Relaxed structures: Rh3Te8

A uniaxial stress strained Rh3Te8 along [1-100]. Positive strain is tensile. The atoms and the rest of the lattice relaxed, so that the only stress is the imposed one.

Rh3Te8 (R-3), relaxed in PBEsol (VASP):
{"group": "R-3", "cell": {"a": 9.119, "c": 10.907}, "sites": [["Rh", "9e", 0, 0.5, 0], ["Te", "6c", 0, 0, 0.3676], ["Te", "18f", 0.0033, 0.7522, 0.1202]]}

Rh3Te8 (R-3), -0.75% uniaxial strain along [1-100], relaxed in PBEsol (VASP):
{"group": "P-1", "cell": {"a": 6.375, "b": 6.397, "c": 6.399, "alpha": 91.13, "beta": 90.5, "gamma": 90.52}, "sites": [["Rh", "1e", 0.5, 0.5, 0], ["Rh", "1f", 0.5, 0, 0.5], ["Rh", "1g", 0, 0.5, 0.5], ["Te", "2i", 0.1243, 0.8683, 0.3681], ["Te", "2i", 0.1299, 0.6325, 0.8765], ["Te", "2i", 0.367, 0.1239, 0.8703], ["Te", "2i", 0.3685, 0.3673, 0.3677]]}

Rh3Te8 (R-3), -1.5% uniaxial strain along [1-100], relaxed in PBEsol (VASP):
{"group": "P-1", "cell": {"a": 6.354, "b": 6.396, "c": 6.399, "alpha": 91.35, "beta": 90.09, "gamma": 90.13}, "sites": [["Rh", "1e", 0.5, 0.5, 0], ["Rh", "1f", 0.5, 0, 0.5], ["Rh", "1g", 0, 0.5, 0.5], ["Te", "2i", 0.1252, 0.8675, 0.3682], ["Te", "2i", 0.1289, 0.6329, 0.8764], ["Te", "2i", 0.366, 0.1244, 0.8715], ["Te", "2i", 0.3694, 0.3669, 0.3678]]}

Rh3Te8 (R-3), -2.25% uniaxial strain along [1-100], relaxed in PBEsol (VASP):
{"group": "P-1", "cell": {"a": 6.332, "b": 6.396, "c": 6.4, "alpha": 91.61, "beta": 90.32, "gamma": 90.25}, "sites": [["Rh", "1e", 0.5, 0.5, 0], ["Rh", "1f", 0.5, 0, 0.5], ["Rh", "1g", 0, 0.5, 0.5], ["Te", "2i", 0.1261, 0.1335, 0.6316], ["Te", "2i", 0.1279, 0.3667, 0.1236], ["Te", "2i", 0.365, 0.8752, 0.1273], ["Te", "2i", 0.3705, 0.6335, 0.6322]]}

Rh3Te8 (R-3), -2.25% uniaxial strain along [1-100], other dimensions held, relaxed in PBEsol (VASP):
{"group": "P-1", "cell": {"a": 6.301, "b": 6.374, "c": 6.374, "alpha": 91.34, "beta": 90.04, "gamma": 90.04}, "sites": [["Rh", "1e", 0.5, 0.5, 0], ["Rh", "1f", 0.5, 0, 0.5], ["Rh", "1g", 0, 0.5, 0.5], ["Te", "2i", 0.1245, 0.8672, 0.366], ["Te", "2i", 0.1281, 0.6356, 0.8767], ["Te", "2i", 0.3635, 0.1242, 0.8717], ["Te", "2i", 0.3699, 0.3666, 0.3675]]}
